Relaxed structures: WMoSe3Te

In WMoSe3Te, every W atom was replaced by V, Nb, Ta or Pt. Each began in the structure of WMoSe3Te, and the atoms and the lattice relaxed within its symmetry.

VMoSe3Te (P3m1), spin-polarized, relaxed in PBE+D3(BJ) (VASP):
{"group": "P3m1", "cell": {"a": 3.342, "c": 25.494}, "sites": [["Mo", "1a", 0, 0, 0.1272], ["Mo", "1b", "1/3", "2/3", 0.3716], ["Se", "1a", 0, 0, 0.3077], ["Se", "1a", 0, 0, 0.8058], ["Se", "1b", "1/3", "2/3", 0.0622], ["Se", "1b", "1/3", "2/3", 0.1919], ["Se", "1b", "1/3", "2/3", 0.5661], ["Se", "1b", "1/3", "2/3", 0.6898], ["Te", "1a", 0, 0, 0.4462], ["Te", "1a", 0, 0, 0.9384], ["V", "1a", 0, 0, 0.628], ["V", "1b", "1/3", "2/3", 0.8651]]}

NbMoSe3Te (P3m1), spin-polarized, relaxed in PBE+D3(BJ) (VASP):
{"group": "P3m1", "cell": {"a": 3.399, "c": 25.742}, "sites": [["Mo", "1a", 0, 0, 0.1296], ["Mo", "1b", "1/3", "2/3", 0.3699], ["Nb", "1a", 0, 0, 0.625], ["Nb", "1b", "1/3", "2/3", 0.8678], ["Se", "1a", 0, 0, 0.3075], ["Se", "1a", 0, 0, 0.8036], ["Se", "1b", "1/3", "2/3", 0.066], ["Se", "1b", "1/3", "2/3", 0.1929], ["Se", "1b", "1/3", "2/3", 0.5595], ["Se", "1b", "1/3", "2/3", 0.6906], ["Te", "1a", 0, 0, 0.4429], ["Te", "1a", 0, 0, 0.9447]]}

TaMoSe3Te (P3m1), spin-polarized, relaxed in PBE+D3(BJ) (VASP):
{"group": "P3m1", "cell": {"a": 3.404, "c": 25.789}, "sites": [["Mo", "1a", 0, 0, 0.1292], ["Mo", "1b", "1/3", "2/3", 0.3693], ["Se", "1a", 0, 0, 0.307], ["Se", "1a", 0, 0, 0.8045], ["Se", "1b", "1/3", "2/3", 0.0658], ["Se", "1b", "1/3", "2/3", 0.1924], ["Se", "1b", "1/3", "2/3", 0.56], ["Se", "1b", "1/3", "2/3", 0.6908], ["Ta", "1a", 0, 0, 0.6253], ["Ta", "1b", "1/3", "2/3", 0.8686], ["Te", "1a", 0, 0, 0.4419], ["Te", "1a", 0, 0, 0.9452]]}

PtMoSe3Te (P3m1), unstable to distortion according to a learned potential, relaxed in PBE+D3(BJ) (VASP):
{"group": "P3m1", "cell": {"a": 3.428, "c": 24.734}, "sites": [["Mo", "1a", 0, 0, 0.1246], ["Mo", "1b", "1/3", "2/3", 0.3749], ["Pt", "1a", 0, 0, 0.6341], ["Pt", "1b", "1/3", "2/3", 0.859], ["Se", "1a", 0, 0, 0.3101], ["Se", "1a", 0, 0, 0.7948], ["Se", "1b", "1/3", "2/3", 0.0589], ["Se", "1b", "1/3", "2/3", 0.1904], ["Se", "1b", "1/3", "2/3", 0.5691], ["Se", "1b", "1/3", "2/3", 0.6986], ["Te", "1a", 0, 0, 0.4502], ["Te", "1a", 0, 0, 0.9352]]}

VMoSe3Te (P3m1), held on the lattice of WMoSe3Te, spin-polarized, relaxed in PBE+D3(BJ) (VASP):
{"group": "P3m1", "cell": {"a": 3.333, "c": 26.0}, "sites": [["Mo", "1a", 0, 0, 0.1271], ["Mo", "1b", "1/3", "2/3", 0.3713], ["Se", "1a", 0, 0, 0.3084], ["Se", "1a", 0, 0, 0.8066], ["Se", "1b", "1/3", "2/3", 0.0632], ["Se", "1b", "1/3", "2/3", 0.1909], ["Se", "1b", "1/3", "2/3", 0.5674], ["Se", "1b", "1/3", "2/3", 0.6894], ["Te", "1a", 0, 0, 0.4447], ["Te", "1a", 0, 0, 0.9374], ["V", "1a", 0, 0, 0.6285], ["V", "1b", "1/3", "2/3", 0.8652]]}
